Crystal record: Mg3Ir2RhAl3 (P-62m)

This crystal was derived from Mg3Ir2RhGa3 (P-62m) by replacing Ga by Al.

Method
The DFT code relaxed the cell in r2SCAN, with the DFT code's soft PAW datasets, plane waves to 500 eV, Gaussian smearing of 0.1 eV. A copy was also relaxed with the hybrid HSE06 and PBEsol.

Computing times, on virtual CPUs of a shared AMD EPYC server
Method | k-points | One run
r2SCAN | 5×5×10 | 33 s on 1 CPU
PBEsol | 5×5×10 | 26 s on 1 CPU
r2SCAN+SOC | 5×5×10 | 68 s on 1 CPU
HSE06 | 5×5×10 | 68 s on 4 CPUs
HSE12s+SOC | 5×5×10 | 2.4 min on 16 CPUs
PBEsol+DMFT (w2dynamics) | 14×6×6 | not given
One run is the wall time to compute the 9-atom cell from scratch, at fixed geometry with those k-points, plus any analysis of its bands, orbitals and charges, which differs between methods. DMFT's k-points and times are for primitive cells, which can have fewer atoms, and one run covers its bands and all the iterations of its loop.

The resistivity is only the part that phonons cause in a perfect, ordered crystal, by the Boltzmann equation with harmonic phonons and no thermal expansion. In tests, half of 74 compounds measured 1.1 to 2 times r2SCAN's value, or 1.2 to 2.1 times PBEsol's, in part from their defects. A quarter measured more, carbides often several times as much, and a few about a third less than was computed. Spin-orbit coupling is left out, and can matter with Ir: in tests with Ta, W, Re, Ir and Pt, leaving it out put the resistivity 4 to 36% low. The mean over directions is the inverse of the mean conductivity, and is near a polycrystal's value. HSE06 tends to make a metal's bands too wide and its moments too large, so a GGA is often nearer to measurement.

Properties
Property | Method and value
Formation energy (eV/atom) | r2SCAN gives −0.599, HSE06 gives −0.668, PBEsol gives −0.529
Volume per atom (Å³) | r2SCAN gives 15.43, HSE06 gives 15.38, PBEsol gives 15.34
Resistivity from phonons at 300 K (mean over directions), in μΩ cm | r2SCAN gives 16.1, PBEsol gives 16.4
Bulk modulus (GPa) | PBEsol gives 133

It has no band gap in r2SCAN. It has none in HSE06 or HSE12s+SOC either. Dynamical mean-field theory (PBEsol+DMFT in w2dynamics; U = 4.5 eV and J = 0.67 eV on Rh d) describes the paramagnet at 600 K. Such results depend on U and J. The paramagnet is a Fermi liquid. It has a mass enhancement of 1.0 and no large unscreened d moment.

Stability
At 0 K, r2SCAN finds no imaginary vibration in a supercell of 144 atoms.

Structure
The crystal is hexagonal (P-62m). Its primitive cell in POSCAR format:
Mg3Ir2RhAl3
1.0
7.2552 0 0
-3.6276 6.2832 0
0 0 3.0453
Mg Al Rh Ir
3 3 1 2
Direct
0 0.619 0
0.619 0 0
0.381 0.381 0
0 0.2864 0.5
0.2864 0 0.5
0.7136 0.7136 0.5
0 0 0
0.6667 0.3333 0.5
0.3333 0.6667 0.5